Relaxed structures: W2GeSi3

Films of W2GeSi3 with (010) faces were cut to different thicknesses. Each has the bulk's composition, and bare surfaces. Indices refer to the conventional cell of the ordered crystal (Cmmm). On the tetragonal axes of the simpler crystal in which Si and Ge aren't told apart, (010) is of the type {001}. The in-plane lattice was held at the bulk's, and all atoms relaxed.

W2GeSi3 (Cmmm), relaxed in PBEsol (GPAW):
{"group": "Cmmm", "cell": {"a": 4.574, "b": 7.916, "c": 9.143}, "sites": [["Ge", "4i", 0, 0.3337, 0], ["Si", "4j", 0, 0.3346, 0.5], ["Si", "8n", 0, 0.1638, 0.2532], ["W", "2a", 0, 0, 0], ["W", "2d", 0, 0, 0.5], ["W", "4l", 0, 0.5, 0.2543]]}

The (010) surface of W2GeSi3 (Cmmm), 4.0 Å film, relaxed in PBEsol (GPAW):
12
Lattice="9.1428 0 0 0 4.5744 0 0 0 15.6305" pbc="T T F"
Ge 0 0 6.422
Si 4.571 0 6.592
Si 2.264 2.287 6.603
Si 6.879 2.287 6.603
W 2.33 0 7.815
W 6.812 0 7.815
W 0 2.287 7.815
W 4.571 2.287 7.815
Si 4.571 0 9.039
Si 2.264 2.287 9.027
Si 6.879 2.287 9.027
Ge 0 0 9.208

The (010) surface of W2GeSi3 (Cmmm), 7.9 Å film, relaxed in PBEsol (GPAW):
24
Lattice="9.1428 0 0 0 4.5744 0 0 0 19.585" pbc="T T F"
Ge 0 0 6.232
Si 4.571 0 6.569
Si 2.276 2.287 6.695
Si 6.867 2.287 6.695
W 0 2.287 7.799
W 2.32 0 7.869
W 6.822 0 7.869
W 4.571 2.287 7.871
Ge 0 0 9.071
Si 4.571 0 9.14
Si 2.306 2.287 9.166
Si 6.836 2.287 9.166
Si 2.306 0 10.419
Si 6.836 0 10.419
Si 4.571 2.287 10.445
Ge 0 2.287 10.514
W 4.571 0 11.714
W 2.32 2.287 11.716
W 6.822 2.287 11.716
W 0 0 11.786
Si 2.276 0 12.891
Si 6.867 0 12.891
Si 4.571 2.287 13.016
Ge 0 2.287 13.354

The (010) surface of W2GeSi3 (Cmmm), 11.9 Å film, relaxed in PBEsol (GPAW):
36
Lattice="9.1428 0 0 0 4.5744 0 0 0 23.5395" pbc="T T F"
Ge 0 0 6.196
Si 4.571 0 6.559
Si 2.293 2.287 6.678
Si 6.85 2.287 6.678
W 0 2.287 7.749
W 2.337 0 7.859
W 6.806 0 7.859
W 4.571 2.287 7.881
Ge 0 0 9.032
Si 4.571 0 9.134
Si 2.316 2.287 9.143
Si 6.826 2.287 9.143
Ge 0 2.287 10.427
Si 2.304 0 10.457
Si 6.839 0 10.457
Si 4.571 2.287 10.455
W 0 0 11.77
W 4.571 0 11.77
W 2.317 2.287 11.77
W 6.826 2.287 11.77
Si 2.304 0 13.082
Si 6.839 0 13.082
Ge 0 2.287 13.112
Si 4.571 2.287 13.084
Si 4.571 0 14.406
Si 2.316 2.287 14.397
Si 6.826 2.287 14.397
Ge 0 0 14.507
W 2.337 0 15.681
W 6.806 0 15.681
W 4.571 2.287 15.659
W 0 2.287 15.79
Si 2.293 2.287 16.861
Si 6.85 2.287 16.861
Si 4.571 0 16.981
Ge 0 0 17.344
